Relaxed structures: BaCrO4

In BaCrO4, one Cr atom in 8 was replaced by V or W. All runs used one cell of 48 atoms, in which the atoms and the lattice relaxed.

BaCrO4 (Pnma), relaxed in HSE06:
{"group": "Pnma", "cell": {"a": 9.076, "b": 5.609, "c": 7.356}, "sites": [["Ba", "4c", 0.1832, 0.25, 0.155], ["Cr", "4c", 0.0574, 0.25, 0.6919], ["O", "4c", 0.1083, 0.75, 0.387], ["O", "4c", 0.1797, 0.25, 0.5323], ["O", "8d", 0.0808, 0.0135, 0.8185]]}

V substituting for Cr in BaCrO4 (Pnma), 1 in 8, spin-polarized, relaxed in HSE06:
48
Lattice="-0.0046 5.6243 7.3674 -0.0046 -5.6243 7.3674 9.1113 -5.6243 -0.0057" pbc="T T T"
O 8.366 -5.684 1.29
Cr 4.026 -1.439 1.407
Cr 8.602 -6.952 2.288
Ba 6.108 -4.218 2.447
O 3.736 -2.738 2.358
O 1.023 -1.302 2.793
O 7.563 -6.848 3.526
O 1.861 1.406 3.969
O 8.081 -4.218 4.262
Ba 2.863 -1.395 4.816
O 5.281 -5.547 5.034
O 5.281 -2.889 5.034
O 5.256 0.08 5.006
V 0.619 1.406 5.06
Cr 5.074 1.406 5.943
Cr 5.074 -4.218 5.96
O 0.728 -2.894 6.014
O 0.69 0.041 6.013
O 0.69 2.771 6.013
Ba 7.422 -7.113 6.272
Ba 7.422 -1.324 6.272
O 3.57 -4.218 6.544
O 3.609 1.406 6.611
O 6.184 -4.218 7.144
O 6.246 1.406 7.062
O 2.941 -7.032 7.578
O 2.941 -1.404 7.578
O 5.542 -7.162 8.236
O 5.542 -1.274 8.236
Ba 1.593 1.406 8.504
Ba 1.707 -4.218 8.557
O 8.361 -8.377 8.658
O 8.328 -5.734 8.813
O 8.328 -2.703 8.813
Cr 4.021 -1.373 8.774
Cr 8.598 -7.109 9.655
O 3.862 -5.711 9.672
O 3.862 -2.726 9.672
O 3.731 -0.075 9.725
Ba 6.2 -4.218 9.91
O 1.019 -1.51 10.161
O 7.558 -7.213 10.894
O 1.557 1.406 11.249
O 8.072 -4.218 11.912
Ba 2.858 -1.417 12.184
O 5.251 -2.892 12.374
Cr 0.486 1.406 12.459
O 0.723 0.082 13.382

V substituting for Cr in BaCrO4 (Pnma), 1 in 8, spin-polarized, relaxed in PBEsol:
48
Lattice="-0.0097 5.4786 7.277 -0.0097 -5.4786 7.277 9.0707 -5.4786 -0.0118" pbc="T T T"
O 8.329 -5.507 1.236
Cr 4.049 -1.382 1.426
Cr 8.586 -6.814 2.201
O 3.771 -2.709 2.364
Ba 6.186 -4.109 2.516
O 1.073 -1.32 2.703
O 7.524 -6.767 3.449
O 1.64 1.37 3.803
O 7.922 -4.109 4.499
Ba 2.845 -1.359 4.755
O 5.254 -5.449 4.926
O 5.254 -2.769 4.926
O 5.271 0.034 4.901
V 0.481 1.37 5.041
Cr 5.01 -4.109 5.856
O 0.725 -2.776 5.983
O 0.72 -0.007 6.017
O 0.72 2.746 6.017
Ba 7.379 -6.857 6.161
Ba 7.379 -1.361 6.161
O 3.459 -4.109 6.367
O 3.484 1.37 6.373
O 6.083 -4.109 7.092
O 6.121 1.37 7.051
O 2.973 -6.849 7.466
O 2.973 -1.369 7.466
O 5.597 -6.888 8.205
O 5.597 -1.33 8.205
Ba 1.684 -4.109 8.414
Ba 1.656 1.37 8.369
O 8.319 -8.19 8.513
O 8.309 -5.521 8.587
O 8.309 -2.697 8.587
Cr 4.04 -1.358 8.703
Cr 8.576 -6.883 9.478
O 3.805 -5.515 9.626
O 3.805 -2.703 9.626
O 3.762 -0.031 9.641
Ba 6.176 -4.109 9.796
O 1.063 -1.42 9.98
O 7.515 -6.929 10.725
O 1.537 1.37 11.093
O 7.981 -4.109 11.8
Ba 2.835 -1.38 12.032
O 5.261 -2.773 12.178
Cr 0.464 1.37 12.326
Cr 5.018 -4.109 13.115
O 0.716 0.037 13.26

V substituting for Cr in BaCrO4 (Pnma), 1 in 8, spin-polarized, relaxed in r2SCAN:
48
Lattice="-0.0107 5.5342 7.3438 -0.0107 -5.5342 7.3438 9.1504 -5.5342 -0.0131" pbc="T T T"
O 8.401 -5.565 1.25
Cr 4.043 -1.413 1.421
Cr 8.644 -6.838 2.255
O 3.749 -2.722 2.373
Ba 6.158 -4.151 2.451
O 1.051 -1.293 2.744
O 7.601 -6.717 3.514
O 1.848 1.384 3.949
O 8.101 -4.151 4.279
Ba 2.862 -1.368 4.803
O 5.305 -5.486 4.977
O 5.305 -2.815 4.977
O 5.29 0.05 4.959
V 0.59 1.384 5.048
Cr 5.089 -4.151 5.912
O 0.727 -2.821 6.023
O 0.692 0.015 6.024
O 0.692 2.752 6.024
Ba 7.438 -6.97 6.245
Ba 7.438 -1.331 6.245
O 3.562 -4.151 6.486
O 3.604 1.384 6.557
O 6.273 1.384 7.04
O 6.212 -4.151 7.106
O 2.944 -6.917 7.553
O 2.944 -1.385 7.553
O 5.58 -7.028 8.245
O 5.58 -1.274 8.245
Ba 1.708 -4.151 8.518
Ba 1.604 1.384 8.468
O 8.39 -8.27 8.594
O 8.339 -5.615 8.753
O 8.339 -2.686 8.753
Cr 4.032 -1.354 8.765
Cr 8.634 -6.997 9.599
O 3.85 -5.592 9.677
O 3.85 -2.709 9.677
O 3.738 -0.045 9.716
Ba 6.212 -4.151 9.873
O 1.04 -1.474 10.088
O 7.59 -7.119 10.858
O 1.564 1.384 11.217
O 8.081 -4.151 11.877
Ba 2.851 -1.399 12.146
O 5.279 -2.817 12.303
Cr 0.474 1.384 12.433
Cr 5.085 -4.151 13.249
O 0.717 0.054 13.367

W substituting for Cr in BaCrO4 (Pnma), 1 in 8, relaxed in HSE06:
48
Lattice="-0.0083 5.6845 7.3927 -0.0083 -5.6845 7.3927 9.066 -5.6845 -0.0102" pbc="T T T"
O 8.329 -5.787 1.363
Cr 8.527 -7.118 2.295
O 3.762 -2.75 2.346
Ba 6.145 -4.263 2.484
O 0.946 -1.418 2.94
O 7.392 -7.157 3.446
O 1.796 1.421 3.816
O 7.981 -4.263 4.341
Ba 2.9 -1.525 4.842
O 5.199 0.092 5.04
W 0.53 1.421 5.043
O 5.287 -5.596 5.052
Cr 0.517 -4.263 5.135
O 5.287 -2.93 5.052
Cr 5.076 -4.263 5.975
Cr 5.007 1.421 5.971
O 0.734 -2.944 6.068
O 0.71 -0.019 6.065
O 0.71 2.861 6.065
Ba 7.39 -7.211 6.248
Ba 7.39 -1.316 6.248
O 3.555 -4.263 6.524
O 3.528 1.421 6.614
O 6.169 1.421 7.101
O 6.154 -4.263 7.177
O 2.896 -7.078 7.622
O 2.896 -1.448 7.622
O 5.507 -7.195 8.191
O 5.507 -1.332 8.191
Ba 1.692 -4.263 8.529
Ba 1.641 1.421 8.588
O 8.321 -8.424 8.756
Cr 4.011 -7.119 8.789
O 8.345 -5.765 8.751
O 8.345 -2.762 8.751
Cr 4.011 -1.407 8.789
Cr 8.518 -7.093 9.688
O 3.862 -5.777 9.701
O 3.862 -2.749 9.701
O 3.754 -0.093 9.739
Ba 6.2 -4.263 9.951
O 0.937 -1.424 10.333
O 7.384 -7.054 10.838
O 1.617 1.421 11.347
O 8.061 -4.263 11.953
Ba 2.892 -1.318 12.235
O 5.191 -2.934 12.433
O 0.725 0.102 13.46

W substituting for Cr in BaCrO4 (Pnma), 1 in 8, relaxed in PBEsol:
48
Lattice="-0.0079 5.5461 7.306 -0.0079 -5.5461 7.306 9.0252 -5.5461 -0.0098" pbc="T T T"
O 8.285 -5.597 1.313
Cr 4.008 -1.399 1.404
O 3.735 -2.726 2.356
Ba 6.122 -4.16 2.457
O 0.987 -1.395 2.864
O 7.359 -6.991 3.421
O 1.796 1.387 3.765
O 7.913 -4.16 4.338
Ba 2.881 -1.492 4.782
O 5.28 -5.502 4.947
O 5.28 -2.817 4.947
O 5.185 0.048 4.941
W 0.529 1.387 5.008
Cr 0.505 -4.16 5.098
Cr 5.049 -4.16 5.877
Cr 4.974 1.387 5.88
O 0.74 -2.833 6.04
O 0.723 -0.057 6.038
O 0.723 2.83 6.038
Ba 7.348 -7.037 6.177
Ba 7.348 -1.282 6.177
O 3.493 -4.16 6.39
O 3.462 1.387 6.498
O 6.138 1.387 7.034
O 6.118 -4.16 7.111
O 2.885 -6.899 7.518
O 2.885 -1.42 7.518
O 5.529 -7.02 8.138
O 5.529 -1.299 8.138
Ba 1.691 -4.16 8.421
Ba 1.634 1.387 8.483
O 8.277 -8.268 8.619
O 8.29 -5.59 8.596
O 8.29 -2.729 8.596
Cr 4 -1.374 8.71
Cr 8.487 -6.92 9.551
O 3.833 -5.597 9.634
O 3.833 -2.722 9.634
Cr 8.487 -1.399 9.551
O 3.727 -0.047 9.662
Ba 6.181 -4.16 9.841
O 0.979 -1.379 10.17
O 7.351 -6.874 10.727
O 1.606 1.387 11.199
O 7.976 -4.16 11.86
Ba 2.873 -1.281 12.088
O 5.177 -2.822 12.247
O 0.732 0.059 13.346

W substituting for Cr in BaCrO4 (Pnma), 1 in 8, relaxed in r2SCAN:
48
Lattice="-0.0062 5.5937 7.365 -0.0062 -5.5937 7.365 9.105 -5.5937 -0.0076" pbc="T T T"
O 8.358 -5.66 1.33
Cr 4.034 -1.408 1.412
O 3.777 -2.733 2.365
Ba 6.18 -4.195 2.481
O 0.96 -1.391 2.908
O 7.409 -7.036 3.427
O 1.818 1.398 3.822
O 8.012 -4.195 4.368
Ba 2.908 -1.489 4.828
O 5.321 -5.534 4.999
O 5.321 -2.856 4.999
O 5.239 0.063 4.993
W 0.54 1.398 5.049
Cr 0.52 -4.195 5.127
Cr 5.106 -4.195 5.933
Cr 5.033 1.398 5.932
O 0.746 -2.87 6.07
O 0.731 -0.041 6.08
O 0.731 2.838 6.08
Ba 7.416 -7.082 6.221
Ba 7.416 -1.308 6.221
O 3.567 -4.195 6.482
O 3.527 1.398 6.557
O 6.206 -4.195 7.137
O 6.2 1.398 7.078
O 2.897 -6.964 7.602
O 2.897 -1.426 7.602
O 5.546 -7.064 8.186
O 5.546 -1.326 8.186
Ba 1.701 -4.195 8.497
Ba 1.656 1.398 8.555
O 8.351 -8.324 8.695
O 8.371 -5.652 8.687
O 8.371 -2.739 8.687
Cr 4.028 -1.388 8.777
Cr 8.554 -6.985 9.635
Cr 8.554 -1.406 9.635
O 3.862 -5.658 9.704
O 3.862 -2.732 9.704
O 3.771 -0.063 9.73
Ba 6.234 -4.195 9.909
O 0.954 -1.405 10.273
O 7.403 -6.948 10.792
O 1.639 1.398 11.305
O 8.085 -4.195 11.927
Ba 2.902 -1.308 12.193
O 5.233 -2.86 12.358
O 0.739 0.073 13.435
